Relaxed structures: Hf2ZrN2

Hydrostatic pressure was applied to Hf2ZrN2. The atoms and the lattice relaxed at each pressure.

Hf2ZrN2 (R3m), relaxed in LDA (Quantum ESPRESSO):
{"group": "R3m", "cell": {"a": 3.173, "c": 23.028}, "sites": [["Hf", "3a", 0, 0, 0], ["Hf", "3a", 0, 0, 0.2224], ["N", "3a", 0, 0, 0.3874], ["N", "3a", 0, 0, 0.6115], ["Zr", "3a", 0, 0, 0.7787]]}

Hf2ZrN2 (R3m), relaxed in r2SCAN-L (VASP):
{"group": "R3m", "cell": {"a": 3.222, "c": 23.482}, "sites": [["Hf", "3a", 0, 0, 0.0001], ["Hf", "3a", 0, 0, 0.2213], ["N", "3a", 0, 0, 0.3863], ["N", "3a", 0, 0, 0.6126], ["Zr", "3a", 0, 0, 0.7797]]}

Hf2ZrN2 (R3m), at 2.5 GPa, relaxed in r2SCAN (VASP):
{"group": "R3m", "cell": {"a": 3.207, "c": 23.359}, "sites": [["Hf", "3a", 0, 0, 0.7786], ["Hf", "3a", 0, 0, 0.9999], ["N", "3a", 0, 0, 0.3875], ["N", "3a", 0, 0, 0.6136], ["Zr", "3a", 0, 0, 0.2203]]}

Hf2ZrN2 (R3m), at 2.5 GPa, relaxed in PBEsol (VASP):
{"group": "R3m", "cell": {"a": 3.191, "c": 23.152}, "sites": [["Hf", "3a", 0, 0, 0.778], ["Hf", "3a", 0, 0, 0.9999], ["N", "3a", 0, 0, 0.3885], ["N", "3a", 0, 0, 0.6124], ["Zr", "3a", 0, 0, 0.2212]]}

Hf2ZrN2 (R3m), at 2.5 GPa, relaxed in LDA (Quantum ESPRESSO):
{"group": "R3m", "cell": {"a": 3.162, "c": 22.946}, "sites": [["Hf", "3a", 0, 0, 0], ["Hf", "3a", 0, 0, 0.7778], ["N", "3a", 0, 0, 0.3886], ["N", "3a", 0, 0, 0.6125], ["Zr", "3a", 0, 0, 0.2211]]}

Hf2ZrN2 (R3m), at 2.5 GPa, relaxed in r2SCAN-L (VASP):
{"group": "R3m", "cell": {"a": 3.21, "c": 23.391}, "sites": [["Hf", "3a", 0, 0, 0.7789], ["Hf", "3a", 0, 0, 0.9999], ["N", "3a", 0, 0, 0.3875], ["N", "3a", 0, 0, 0.6136], ["Zr", "3a", 0, 0, 0.2202]]}

Hf2ZrN2 (R3m), at 5 GPa, relaxed in r2SCAN (VASP):
{"group": "R3m", "cell": {"a": 3.195, "c": 23.275}, "sites": [["Hf", "3a", 0, 0, 0.7787], ["Hf", "3a", 0, 0, 0.9999], ["N", "3a", 0, 0, 0.3876], ["N", "3a", 0, 0, 0.6135], ["Zr", "3a", 0, 0, 0.2202]]}

Hf2ZrN2 (R3m), at 5 GPa, relaxed in PBEsol (VASP):
{"group": "R3m", "cell": {"a": 3.179, "c": 23.07}, "sites": [["Hf", "3a", 0, 0, 0.7782], ["Hf", "3a", 0, 0, 0.9999], ["N", "3a", 0, 0, 0.3886], ["N", "3a", 0, 0, 0.6123], ["Zr", "3a", 0, 0, 0.221]]}

Hf2ZrN2 (R3m), at 5 GPa, relaxed in LDA (Quantum ESPRESSO):
{"group": "R3m", "cell": {"a": 3.151, "c": 22.868}, "sites": [["Hf", "3a", 0, 0, 0], ["Hf", "3a", 0, 0, 0.7779], ["N", "3a", 0, 0, 0.3887], ["N", "3a", 0, 0, 0.6124], ["Zr", "3a", 0, 0, 0.2209]]}

Hf2ZrN2 (R3m), at 5 GPa, relaxed in r2SCAN-L (VASP):
{"group": "R3m", "cell": {"a": 3.198, "c": 23.305}, "sites": [["Hf", "3a", 0, 0, 0.779], ["Hf", "3a", 0, 0, 0.9999], ["N", "3a", 0, 0, 0.3876], ["N", "3a", 0, 0, 0.6134], ["Zr", "3a", 0, 0, 0.2201]]}

Hf2ZrN2 (R3m), at 10 GPa, relaxed in r2SCAN (VASP):
{"group": "R3m", "cell": {"a": 3.174, "c": 23.115}, "sites": [["Hf", "3a", 0, 0, 0], ["Hf", "3a", 0, 0, 0.221], ["N", "3a", 0, 0, 0.3867], ["N", "3a", 0, 0, 0.6122], ["Zr", "3a", 0, 0, 0.78]]}

Hf2ZrN2 (R3m), at 10 GPa, relaxed in PBEsol (VASP):
{"group": "R3m", "cell": {"a": 3.157, "c": 22.917}, "sites": [["Hf", "3a", 0, 0, 0.0001], ["Hf", "3a", 0, 0, 0.2215], ["N", "3a", 0, 0, 0.3879], ["N", "3a", 0, 0, 0.6112], ["Zr", "3a", 0, 0, 0.7793]]}

Hf2ZrN2 (R3m), at 10 GPa, relaxed in LDA (Quantum ESPRESSO):
{"group": "R3m", "cell": {"a": 3.13, "c": 22.721}, "sites": [["Hf", "3a", 0, 0, 0], ["Hf", "3a", 0, 0, 0.7782], ["N", "3a", 0, 0, 0.3889], ["N", "3a", 0, 0, 0.6122], ["Zr", "3a", 0, 0, 0.2206]]}

Hf2ZrN2 (R3m), at 10 GPa, relaxed in r2SCAN-L (VASP):
{"group": "R3m", "cell": {"a": 3.176, "c": 23.146}, "sites": [["Hf", "3a", 0, 0, 0.0001], ["Hf", "3a", 0, 0, 0.2208], ["N", "3a", 0, 0, 0.3868], ["N", "3a", 0, 0, 0.6122], ["Zr", "3a", 0, 0, 0.7801]]}
